Relaxed structures: BaLaAuTe3

One point defect at a time was put into BaLaAuTe3: Au-on-La antisite; Au vacancy; Te-on-Au antisite. The perfect cell has 36 atoms. Its lattice was held, and the atoms relaxed.

BaLaAuTe3 (Cmcm), relaxed in r2SCAN+D3(BJ):
{"group": "Cmcm", "cell": {"a": 4.557, "b": 15.028, "c": 11.764}, "sites": [["Au", "4c", 0, 0.467, 0.75], ["Ba", "4c", 0, 0.2458, 0.25], ["La", "4a", 0, 0, 0], ["Te", "4c", 0, 0.0802, 0.75], ["Te", "8f", 0, 0.3555, 0.5616]]}

A neutral Au-on-La antisite in BaLaAuTe3 (Cmcm), 36-atom cell, relaxed in r2SCAN:
{"group": "C2/m", "cell": {"a": 15.181, "b": 13.763, "c": 11.865, "beta": 90.0}, "sites": [["Au", "2a", 0, 0, 0], ["Au", "4i", 0.0345, 0.5, 0.2507], ["Au", "8j", 0.0389, 0.1803, 0.2543], ["Ba", "4i", 0.2376, 0, 0.2421], ["Ba", "8j", 0.2486, 0.3342, 0.2472], ["La", "2c", 0, 0, 0.5], ["La", "4g", 0, 0.3317, 0], ["La", "4h", 0, 0.3344, 0.5], ["Te", "4i", 0.0568, 0, 0.7772], ["Te", "4i", 0.1435, 0.5, 0.0627], ["Te", "4i", 0.145, 0.5, 0.4361], ["Te", "8j", 0.0798, 0.336, 0.7494], ["Te", "8j", 0.1417, 0.1656, 0.0567], ["Te", "8j", 0.1447, 0.166, 0.443]]}

A neutral Au-on-La antisite in BaLaAuTe3 (Cmcm), 36-atom cell, relaxed in PBEsol:
{"group": "C2/m", "cell": {"a": 14.85, "b": 13.527, "c": 11.633, "beta": 90.0}, "sites": [["Au", "2a", 0, 0, 0], ["Au", "4i", 0.0343, 0.5, 0.2502], ["Au", "8j", 0.0381, 0.1795, 0.2571], ["Ba", "4i", 0.2376, 0, 0.244], ["Ba", "8j", 0.2484, 0.3337, 0.2468], ["La", "2c", 0, 0, 0.5], ["La", "4g", 0, 0.3318, 0], ["La", "4h", 0, 0.3344, 0.5], ["Te", "4i", 0.0578, 0, 0.7751], ["Te", "4i", 0.1464, 0.5, 0.061], ["Te", "4i", 0.1479, 0.5, 0.4374], ["Te", "8j", 0.0812, 0.3364, 0.7495], ["Te", "8j", 0.1417, 0.1628, 0.0547], ["Te", "8j", 0.1484, 0.1667, 0.4451]]}

A neutral Au-on-La antisite in BaLaAuTe3 (Cmcm), 36-atom cell, relaxed in r2SCAN+D3(BJ):
{"group": "C2/m", "cell": {"a": 15.028, "b": 13.671, "c": 11.764, "beta": 90.0}, "sites": [["Au", "2a", 0, 0, 0], ["Au", "4i", 0.0355, 0.5, 0.2507], ["Au", "8j", 0.0393, 0.1806, 0.2543], ["Ba", "4i", 0.2376, 0, 0.2421], ["Ba", "8j", 0.2495, 0.3345, 0.2473], ["La", "2c", 0, 0, 0.5], ["La", "4g", 0, 0.3318, 0], ["La", "4h", 0, 0.3344, 0.5], ["Te", "4i", 0.0573, 0, 0.7766], ["Te", "4i", 0.1453, 0.5, 0.0614], ["Te", "4i", 0.1468, 0.5, 0.4376], ["Te", "8j", 0.0805, 0.3365, 0.7495], ["Te", "8j", 0.1434, 0.1658, 0.0552], ["Te", "8j", 0.1464, 0.1662, 0.4439]]}

A neutral Au vacancy in BaLaAuTe3 (Cmcm), 36-atom cell, relaxed in r2SCAN:
{"group": "Amm2", "cell": {"a": 11.865, "b": 13.763, "c": 15.181}, "sites": [["Au", "2a", 0, 0, 0.8641], ["Au", "4d", 0, 0.1641, 0.3649], ["Au", "4e", 0.5, 0.171, 0.3015], ["Ba", "2a", 0, 0, 0.5852], ["Ba", "2b", 0.5, 0, 0.0852], ["Ba", "4d", 0, 0.1672, 0.0782], ["Ba", "4e", 0.5, 0.1643, 0.5879], ["La", "4c", 0.2501, 0, 0.334], ["La", "8f", 0.253, 0.1664, 0.832], ["Te", "2a", 0, 0, 0.2532], ["Te", "2b", 0.5, 0, 0.4109], ["Te", "4c", 0.1865, 0, 0.9758], ["Te", "4c", 0.308, 0, 0.6909], ["Te", "4d", 0, 0.1684, 0.7562], ["Te", "4e", 0.5, 0.1688, 0.9145], ["Te", "8f", 0.1858, 0.1666, 0.4762], ["Te", "8f", 0.3129, 0.1653, 0.1899]]}

A neutral Au vacancy in BaLaAuTe3 (Cmcm), 36-atom cell, relaxed in PBEsol:
{"group": "Amm2", "cell": {"a": 11.633, "b": 13.527, "c": 14.85}, "sites": [["Au", "2a", 0, 0, 0.8643], ["Au", "4d", 0, 0.1653, 0.3649], ["Au", "4e", 0.5, 0.1697, 0.3019], ["Ba", "2a", 0, 0, 0.5849], ["Ba", "2b", 0.5, 0, 0.0854], ["Ba", "4d", 0, 0.167, 0.0788], ["Ba", "4e", 0.5, 0.165, 0.5871], ["La", "4c", 0.25, 0, 0.3338], ["La", "8f", 0.2519, 0.1669, 0.8323], ["Te", "2a", 0, 0, 0.2524], ["Te", "2b", 0.5, 0, 0.4121], ["Te", "4c", 0.1879, 0, 0.9785], ["Te", "4c", 0.3067, 0, 0.6888], ["Te", "4d", 0, 0.1681, 0.7545], ["Te", "4e", 0.5, 0.1667, 0.914], ["Te", "8f", 0.1872, 0.1663, 0.4793], ["Te", "8f", 0.3115, 0.1653, 0.1871]]}

A neutral Au vacancy in BaLaAuTe3 (Cmcm), 36-atom cell, relaxed in r2SCAN+D3(BJ):
{"group": "Amm2", "cell": {"a": 11.764, "b": 13.671, "c": 15.028}, "sites": [["Au", "2a", 0, 0, 0.865], ["Au", "4d", 0, 0.1645, 0.3657], ["Au", "4e", 0.5, 0.1705, 0.3009], ["Ba", "2a", 0, 0, 0.5849], ["Ba", "2b", 0.5, 0, 0.0849], ["Ba", "4d", 0, 0.1672, 0.0787], ["Ba", "4e", 0.5, 0.1646, 0.5876], ["La", "4c", 0.2499, 0, 0.3339], ["La", "8f", 0.2525, 0.1664, 0.832], ["Te", "2a", 0, 0, 0.2528], ["Te", "2b", 0.5, 0, 0.4113], ["Te", "4c", 0.1879, 0, 0.9774], ["Te", "4c", 0.3079, 0, 0.6897], ["Te", "4d", 0, 0.1683, 0.7555], ["Te", "4e", 0.5, 0.1678, 0.9139], ["Te", "8f", 0.1872, 0.1666, 0.4779], ["Te", "8f", 0.3116, 0.1652, 0.1882]]}

A neutral Te-on-Au antisite in BaLaAuTe3 (Cmcm), 36-atom cell, relaxed in r2SCAN:
36
Lattice="6.8813 -7.5903 0 -6.8813 -7.5903 0 0 0 -11.8646" pbc="T T T"
Te -4.612 -5.377 -11.436
Te 4.539 -5.438 -11.195
Te -0.025 -5.444 -11.134
Ba 0.037 -11.542 -9.108
Te -2.156 -9.003 -9.003
Au 4.665 -7.116 -8.96
Te -0.172 -1.403 -9.006
Te 2.3 -8.797 -8.936
Au -0.014 -7.174 -8.933
Ba -2.399 -3.94 -8.919
Ba 2.257 -3.895 -8.926
Te -4.264 -6.72 -7.967
Te 4.595 -5.432 -6.76
Te -0.016 -5.491 -6.716
Te 1.856 -12.269 -6.241
La -6.765 -7.56 -6.082
La 2.37 -7.603 -5.97
La -2.171 -7.759 -5.918
Te -4.558 -9.853 -5.202
Te 4.668 -9.706 -5.193
Te 0.069 -9.773 -5.063
Au -4.621 -8.082 -3.073
Te -0.035 -14.042 -3.04
Te -2.312 -6.395 -3.038
Te 2.261 -6.379 -3
Ba -0.014 -3.712 -3.003
Ba -2.298 -11.386 -2.931
Au 4.487 -8.083 -2.948
Au -0.057 -8.016 -2.886
Ba 2.305 -11.38 -2.795
Te -0.036 -9.764 -0.751
Te 4.586 -9.766 -0.756
Te -4.595 -9.749 -0.806
La -2.315 -7.581 -0.042
La 2.27 -7.607 -0.029
La 6.86 -7.604 -0.049

A neutral Te-on-Au antisite in BaLaAuTe3 (Cmcm), 36-atom cell, relaxed in PBEsol:
36
Lattice="6.7637 -7.4248 0 -6.7637 -7.4248 0 0 0 -11.6326" pbc="T T T"
Te -4.519 -5.229 -11.273
Te 4.469 -5.274 -10.981
Te -0.021 -5.27 -10.939
Ba 0.082 -11.34 -8.915
Te -2.082 -8.851 -8.809
Au -0.017 -6.991 -8.763
Au 4.545 -6.958 -8.774
Ba -2.381 -3.888 -8.778
Te -0.188 -1.405 -8.831
Te 2.255 -8.615 -8.739
Ba 2.229 -3.804 -8.736
Te -4.291 -6.64 -7.914
Te -0.039 -5.307 -6.569
Te 4.539 -5.271 -6.593
Te 1.918 -12.012 -6.124
La -6.67 -7.413 -5.943
La -2.203 -7.535 -5.831
La 2.298 -7.413 -5.835
Te -4.498 -9.677 -5.112
Te 4.553 -9.532 -5.081
Te 0.032 -9.567 -5.005
Te -0.015 -13.7 -2.987
Au -4.519 -7.909 -2.997
Te -2.269 -6.247 -2.963
Ba -2.253 -11.114 -2.885
Au 4.467 -7.88 -2.872
Te 2.238 -6.211 -2.917
Ba -0.017 -3.644 -2.927
Ba 2.268 -11.1 -2.771
Au -0.018 -7.853 -2.838
Te -4.518 -9.575 -0.762
Te -0.017 -9.598 -0.712
Te 4.502 -9.592 -0.715
La -2.255 -7.433 -0.028
La 2.232 -7.434 -0.013
La 6.736 -7.436 -0.049

A neutral Te-on-Au antisite in BaLaAuTe3 (Cmcm), 36-atom cell, relaxed in r2SCAN+D3(BJ):
36
Lattice="6.8357 -7.5138 0 -6.8357 -7.5138 0 0 0 -11.7644" pbc="T T T"
Te -4.583 -5.298 -11.356
Te -0.027 -5.358 -11.057
Te 4.508 -5.355 -11.109
Ba 0.051 -11.443 -9.017
Te -2.129 -8.929 -8.93
Te 2.278 -8.714 -8.856
Au -0.015 -7.077 -8.856
Au 4.614 -7.031 -8.877
Te -0.18 -1.397 -8.933
Ba -2.392 -3.905 -8.848
Ba 2.242 -3.847 -8.844
Te -4.252 -6.688 -7.941
Te 4.575 -5.352 -6.678
Te -0.025 -5.402 -6.64
Te 1.896 -12.164 -6.191
La -6.724 -7.498 -6.026
La -2.174 -7.669 -5.874
La 2.346 -7.517 -5.918
Te -4.532 -9.782 -5.17
Te 4.627 -9.632 -5.156
Te 0.06 -9.693 -5.045
Te -0.027 -13.887 -3.02
Au -4.581 -8.014 -3.04
Te -2.299 -6.322 -3.012
Te 2.25 -6.306 -2.971
Ba -0.016 -3.683 -2.966
Ba -2.282 -11.269 -2.91
Au 4.48 -8.002 -2.919
Au -0.048 -7.944 -2.87
Ba 2.291 -11.245 -2.78
Te -4.566 -9.673 -0.776
Te -0.038 -9.683 -0.732
Te 4.553 -9.686 -0.73
La -2.302 -7.502 -0.038
La 2.253 -7.523 -0.024
La 6.813 -7.523 -0.049
